Relaxed structures: TiVMo2O6

In TiVMo2O6, one Ti atom in 4 was replaced by Sc, Nb or Hf. All runs used one cell of 40 atoms, in which the atoms and the lattice relaxed.

TiVMo2O6 (R3), spin-polarized, relaxed in r2SCAN (doubtful):
{"group": "R3", "cell": {"a": 5.022, "c": 14.746}, "sites": [["Mo", "3a", 0, 0, 0.3095], ["Mo", "3a", 0, 0, 0.8096], ["O", "9b", 0.0129, 0.3359, 0.0654], ["O", "9b", 0.0183, 0.6737, 0.5676], ["Ti", "3a", 0, 0, 0.9935], ["V", "3a", 0, 0, 0.4891]]}

TiVMo2O6 (R3), spin-polarized, relaxed in r2SCAN+rVV10 (doubtful):
{"group": "R3", "cell": {"a": 4.999, "c": 14.753}, "sites": [["Mo", "3a", 0, 0, 0.3096], ["Mo", "3a", 0, 0, 0.8098], ["O", "9b", 0.0124, 0.3356, 0.0655], ["O", "9b", 0.0174, 0.674, 0.5675], ["Ti", "3a", 0, 0, 0.9932], ["V", "3a", 0, 0, 0.4889]]}

Sc substituting for Ti in TiVMo2O6 (R3), 1 in 4, spin-polarized, relaxed in r2SCAN (doubtful):
{"group": "R3", "cell": {"a": 10.084, "c": 14.771}, "sites": [["Mo", "3a", 0, 0, 0.3012], ["Mo", "3a", 0, 0, 0.8169], ["Mo", "9b", 0.0122, 0.5125, 0.3101], ["Mo", "9b", 0.1654, 0.3377, 0.1392], ["O", "9b", 0.0016, 0.8362, 0.7366], ["O", "9b", 0.0032, 0.6751, 0.2294], ["O", "9b", 0.0053, 0.8442, 0.3945], ["O", "9b", 0.0102, 0.1793, 0.2312], ["O", "9b", 0.013, 0.3461, 0.3983], ["O", "9b", 0.1617, 0.6802, 0.7355], ["O", "9b", 0.1653, 0.0069, 0.9057], ["O", "9b", 0.1692, 0.0081, 0.5667], ["Sc", "3a", 0, 0, 0.0039], ["Ti", "9b", 0.1572, 0.8157, 0.3256], ["V", "3a", 0, 0, 0.4867], ["V", "9b", 0.0098, 0.4979, 0.4919]]}

Sc substituting for Ti in TiVMo2O6 (R3), 1 in 4, spin-polarized, relaxed in PBEsol (doubtful):
{"group": "R3", "cell": {"a": 9.69, "c": 15.193}, "sites": [["Mo", "3a", 0, 0, 0.3035], ["Mo", "3a", 0, 0, 0.8203], ["Mo", "9b", 0.0166, 0.5093, 0.3136], ["Mo", "9b", 0.17, 0.343, 0.1423], ["O", "9b", 0.0016, 0.1629, 0.562], ["O", "9b", 0.0018, 0.8394, 0.3923], ["O", "9b", 0.0031, 0.6667, 0.2292], ["O", "9b", 0.0056, 0.1775, 0.2304], ["O", "9b", 0.0096, 0.3414, 0.4027], ["O", "9b", 0.1592, 0.6808, 0.7372], ["O", "9b", 0.1616, 0.1595, 0.736], ["O", "9b", 0.1694, 0.0062, 0.9074], ["Sc", "3a", 0, 0, 0.003], ["Ti", "9b", 0.1673, 0.8238, 0.3208], ["V", "3a", 0, 0, 0.4797], ["V", "9b", 0.0148, 0.5049, 0.4916]]}

Sc substituting for Ti in TiVMo2O6 (R3), 1 in 4, spin-polarized, relaxed in r2SCAN+rVV10 (doubtful):
{"group": "R3", "cell": {"a": 10.046, "c": 14.759}, "sites": [["Mo", "3a", 0, 0, 0.3013], ["Mo", "3a", 0, 0, 0.8172], ["Mo", "9b", 0.0124, 0.5123, 0.3102], ["Mo", "9b", 0.1654, 0.338, 0.1393], ["O", "9b", 0.0011, 0.8361, 0.7365], ["O", "9b", 0.0029, 0.6748, 0.2295], ["O", "9b", 0.0052, 0.844, 0.3944], ["O", "9b", 0.0096, 0.1793, 0.2313], ["O", "9b", 0.0132, 0.3459, 0.3984], ["O", "9b", 0.1617, 0.6802, 0.7357], ["O", "9b", 0.1655, 0.0067, 0.9059], ["O", "9b", 0.1686, 0.0074, 0.5665], ["Sc", "3a", 0, 0, 0.004], ["Ti", "9b", 0.1573, 0.8159, 0.3253], ["V", "3a", 0, 0, 0.4864], ["V", "9b", 0.0104, 0.4984, 0.4919]]}

Nb substituting for Ti in TiVMo2O6 (R3), 1 in 4, spin-polarized, relaxed in r2SCAN (doubtful):
{"group": "R3", "cell": {"a": 9.938, "c": 15.051}, "sites": [["Mo", "3a", 0, 0, 0.3175], ["Mo", "3a", 0, 0, 0.7966], ["Mo", "9b", 0.003, 0.4975, 0.8143], ["Mo", "9b", 0.1706, 0.824, 0.6402], ["Nb", "3a", 0, 0, 0.9825], ["O", "9b", 0.0007, 0.84, 0.4093], ["O", "9b", 0.0026, 0.1635, 0.8872], ["O", "9b", 0.0028, 0.8348, 0.0658], ["O", "9b", 0.0045, 0.8207, 0.7283], ["O", "9b", 0.0055, 0.6801, 0.2374], ["O", "9b", 0.0084, 0.3342, 0.7295], ["O", "9b", 0.1609, 0.4873, 0.2392], ["O", "9b", 0.1659, 0.4941, 0.9025], ["Ti", "9b", 0.0252, 0.5083, 0.9955], ["V", "3a", 0, 0, 0.4995], ["V", "9b", 0.1679, 0.8274, 0.8198]]}

Nb substituting for Ti in TiVMo2O6 (R3), 1 in 4, spin-polarized, relaxed in r2SCAN+rVV10 (doubtful):
{"group": "R3", "cell": {"a": 9.897, "c": 15.047}, "sites": [["Mo", "3a", 0, 0, 0.3177], ["Mo", "3a", 0, 0, 0.7966], ["Mo", "9b", 0.0033, 0.4977, 0.8145], ["Mo", "9b", 0.1707, 0.8238, 0.6402], ["Nb", "3a", 0, 0, 0.9822], ["O", "9b", 0.0011, 0.8399, 0.4095], ["O", "9b", 0.0024, 0.164, 0.8869], ["O", "9b", 0.0032, 0.8352, 0.0658], ["O", "9b", 0.0041, 0.8206, 0.7283], ["O", "9b", 0.0048, 0.6798, 0.2374], ["O", "9b", 0.0085, 0.3345, 0.7295], ["O", "9b", 0.1613, 0.4877, 0.2394], ["O", "9b", 0.1665, 0.4941, 0.9026], ["Ti", "9b", 0.0247, 0.5081, 0.9953], ["V", "3a", 0, 0, 0.4995], ["V", "9b", 0.1683, 0.8273, 0.8196]]}

Hf substituting for Ti in TiVMo2O6 (R3), 1 in 4, spin-polarized, relaxed in r2SCAN (doubtful):
{"group": "R3", "cell": {"a": 10.072, "c": 14.913}, "sites": [["Hf", "3a", 0, 0, 0.0042], ["Mo", "3a", 0, 0, 0.2948], ["Mo", "3a", 0, 0, 0.8158], ["Mo", "9b", 0.0155, 0.5149, 0.3111], ["Mo", "9b", 0.1683, 0.3458, 0.14], ["O", "9b", 0.001, 0.3204, 0.7321], ["O", "9b", 0.004, 0.6621, 0.896], ["O", "9b", 0.0062, 0.8471, 0.3915], ["O", "9b", 0.0101, 0.1851, 0.2296], ["O", "9b", 0.1619, 0.6781, 0.7364], ["O", "9b", 0.163, 0.0059, 0.9077], ["O", "9b", 0.1659, 0.1649, 0.7367], ["O", "9b", 0.169, 0.0059, 0.5683], ["Ti", "9b", 0.1565, 0.818, 0.3253], ["V", "3a", 0, 0, 0.488], ["V", "9b", 0.0113, 0.4995, 0.4922]]}

Hf substituting for Ti in TiVMo2O6 (R3), 1 in 4, spin-polarized, relaxed in PBEsol (doubtful):
{"group": "R3", "cell": {"a": 9.669, "c": 15.33}, "sites": [["Hf", "3a", 0, 0, 0.0009], ["Mo", "3a", 0, 0, 0.3037], ["Mo", "3a", 0, 0, 0.8185], ["Mo", "9b", 0.018, 0.5107, 0.3138], ["Mo", "9b", 0.1695, 0.3456, 0.1434], ["O", "9b", 0.0012, 0.8394, 0.3925], ["O", "9b", 0.0031, 0.1634, 0.562], ["O", "9b", 0.0033, 0.6673, 0.2291], ["O", "9b", 0.0056, 0.1778, 0.2304], ["O", "9b", 0.0096, 0.3423, 0.4026], ["O", "9b", 0.1603, 0.6793, 0.7381], ["O", "9b", 0.1629, 0.1604, 0.7362], ["O", "9b", 0.1682, 0.0037, 0.9073], ["Ti", "9b", 0.1667, 0.8241, 0.3205], ["V", "3a", 0, 0, 0.4794], ["V", "9b", 0.0139, 0.5044, 0.491]]}

Hf substituting for Ti in TiVMo2O6 (R3), 1 in 4, spin-polarized, relaxed in r2SCAN+rVV10 (doubtful):
{"group": "R3", "cell": {"a": 10.03, "c": 14.905}, "sites": [["Hf", "3a", 0, 0, 0.0042], ["Mo", "3a", 0, 0, 0.2947], ["Mo", "3a", 0, 0, 0.8161], ["Mo", "9b", 0.0157, 0.5151, 0.3113], ["Mo", "9b", 0.1686, 0.3462, 0.1401], ["O", "9b", 0.0007, 0.3204, 0.7322], ["O", "9b", 0.0038, 0.6746, 0.2292], ["O", "9b", 0.0061, 0.8471, 0.3913], ["O", "9b", 0.0096, 0.1852, 0.2296], ["O", "9b", 0.1616, 0.678, 0.7367], ["O", "9b", 0.1636, 0.0059, 0.9079], ["O", "9b", 0.1659, 0.1642, 0.7368], ["O", "9b", 0.1682, 0.0053, 0.5681], ["Ti", "9b", 0.157, 0.8186, 0.3249], ["V", "3a", 0, 0, 0.4876], ["V", "9b", 0.0119, 0.5, 0.4921]]}
